Li2CuFeO3 (P42/mnm)

The starting structure is that of Li3MnO3 (P42/mnm), with Mn replaced by Fe, and the Li on one of its sites replaced by Cu.

Method
VASP relaxed the atoms and the lattice in PBE+U, with PBE PAW potentials (Li_sv, O, Fe_pv, Cu), a 520 eV cutoff, Gaussian smearing of 0.05 eV, U = 5.3 eV on Fe d and 3×3×6 k-points along the computed cell's own vectors. r2SCAN was run once at that geometry, with no U, from the same starting spins. The spins are collinear and spin–orbit coupling is left out, so no moment has an orbital part. An atom's moment is the part within a sphere round it, so the atoms' moments needn't add up to the cell's. In a test, such moments on V to Ni lay typically 0.2 to 0.4 μB from measured ordered moments. In a test, a search of spin orders like the one below ended with antiparallel spins for three in four known antiferromagnets, and with parallel ones for seven in eight ferromagnets.

Computing times, on virtual CPUs of a shared Intel Xeon server
Method | k-points | Work | Runs | Total CPU time
PBE+U (VASP) | 3×3×6 | 1 cell of 28 atoms, relaxed | 7 | 6.7 h
r2SCAN (VASP) | 3×3×6 | 1 cell of 28 atoms, fixed geometry | 1 | 82 min
A total includes any relaxation, mostly from another method's geometry, and further runs for band edges, spin states, other properties or references, whose cells and meshes can differ.

In a metal, r2SCAN tends to overstate moments. The PBE+U formation energy is against the pure elements, each relaxed by the same method but with no U on Fe. It includes the fitted corrections of Wang et al. (2021) that the Materials Project uses: −0.687 eV for each O and −2.256 eV for each Fe. In a test on known compounds, such values lay typically 0.05 eV per atom from measured enthalpies, and over 0.18 in one case of ten. It doesn't show whether the crystal is stable against other compounds.

Results
Property | Method and value
Net spin moment of the 28-atom cell | PBE+U gives 19.99 μB, r2SCAN gives 16.64 μB
Formation energy | PBE+U gives −1.519 eV/atom
Volume | PBE+U gives 10.72 Å³ per atom

In PBE+U the state given has parallel spins, and no gap or one of under 0.1 eV. Its spins started with sizes of 5 μB on Fe and 1 μB on Cu. The crystal was first relaxed from a start with parallel spins, and two other patterns of signs were then tried at that geometry. The first state is the one given. The nearest other had parallel spins, with a net moment of 18.97 μB for this cell, and lay within 1 meV per atom of Cu or Fe of it, above or below. So small a difference leaves the true order open. The relaxation kept the symmetry of the atoms and their starting spins. Any distortions of under 0.02 Å were then averaged out. r2SCAN reached another spin state than PBE+U did.

Structure
The crystal is tetragonal, P42/mnm (No. 136), with a = 9.044 Å, c = 3.669 Å. These and the sites are of the conventional cell, and the computed one has 28 atoms.

Element | Site | Position | Spin moment in PBE+U (μB) | Spin moment in r2SCAN (μB)
Li | 8i | 0.0946, 0.3737, 0 | 0.00 | 0.00
O | 4f | 0.1028, 0.1028, 0 | 0.19 | 0.10
O | 8i | 0.1158, 0.6633, 0 | 0.16 | 0.12
Fe | 4g | 0.1239, 0.8761, 0 | 4.03 | 3.49
Cu | 4g | 0.3509, 0.6491, 0 | 0.40 | 0.30